Crystal record: HfFeAuSi2 (I-4m2)

This crystal was derived from HfFeNiSi2 (I-4m2) by replacing Ni by Au.

PBEsol: plane-wave DFT (VASP), gave the structure
HSE06: hybrid DFT (VASP), relaxed for itself
PET-OMat-S: machine-learned potential, relaxed for itself
r2SCAN: meta-GGA DFT (VASP), relaxed for itself

Computing times, on virtual CPUs of a shared Intel Xeon server
Method | k-points | One run
PBEsol (VASP) | 10×10×10 | 60 s on 1 CPU
r2SCAN (VASP) | 10×10×10 | 2.9 min on 2 CPUs
r2SCAN-L (VASP) | 10×10×10 | 2.5 min on 1 CPU
HSE06 (VASP) | 8×8×8 | 12 min on 16 CPUs
RPA@r2SCAN (VASP) | n/a | 1.8 h on 16 CPUs
PET-OMat-S | n/a | under 1 s on 1 CPU
One run is the wall time to compute the 5-atom cell from scratch, at fixed geometry with those k-points, plus any analysis of its bands, orbitals and charges, which differs between methods. HSE06 (VASP) takes its exact exchange from every second k-point along each axis. The RPA's time for a cell covers about twenty starts of its program, on the primitive cell and several k-meshes, which count as one run.

The properties listed below are for a state with no moment on Fe. HSE06 tends to make a metal's bands too wide and its moments too large, so a GGA is often nearer to measurement. The density of states is a broadened average over interpolated bands, and can be 20% or more from the value at the Fermi level itself.

Property | PBEsol | HSE06 | PET-OMat-S | r2SCAN
Formation energy (eV/atom) | −0.415 | −0.095 | −0.336 | −0.230
Volume per atom (Å³) | 14.70 | 14.74 | 15.25 | 14.85
Bulk modulus (GPa) | 186 | n/a | n/a | 186
Density of states at E_F (states/eV per atom) | 0.60 | 0.31 | n/a | 0.51
Shear modulus (GPa) | 72 | n/a | n/a | 78
Debye temperature from elasticity (K) | 349 | n/a | n/a | 362

It has no band gap in PBEsol, and the states at the Fermi level are mainly Fe d and Hf d. It has none in HSE06 either. The hybrid HSE12s in the program VASP has no result, as it failed a test of convergence.

At 0 K, PBEsol finds no imaginary vibration at the zone centre, though PET-OMat-S finds it unstable against strain. The RPA's numerical error is about 5 meV per atom in a crystal with a clear gap and 15 in one without, or at times three times that, so it doesn't resolve smaller differences. Its formation energies count from magnetic elements whose own energies can be 0.1 to 0.2 eV per atom off. In RPA@r2SCAN (VASP), at the PBEsol geometry and so with some strain energy, this crystal's formation energy from the elements is −0.207 eV/atom.

data_HfFeAuSi2
_symmetry_space_group_name_H-M 'I-4m2'
_symmetry_Int_Tables_number 119
_cell_length_a 3.781
_cell_length_b 3.781
_cell_length_c 10.283
_cell_angle_alpha 90
_cell_angle_beta 90
_cell_angle_gamma 90
loop_
_atom_site_label
_atom_site_fract_x
_atom_site_fract_y
_atom_site_fract_z
Si1 0 0 0.3901
Fe1 0 0.5 0.25
Au1 0.5 0 0.25
Hf1 0 0 0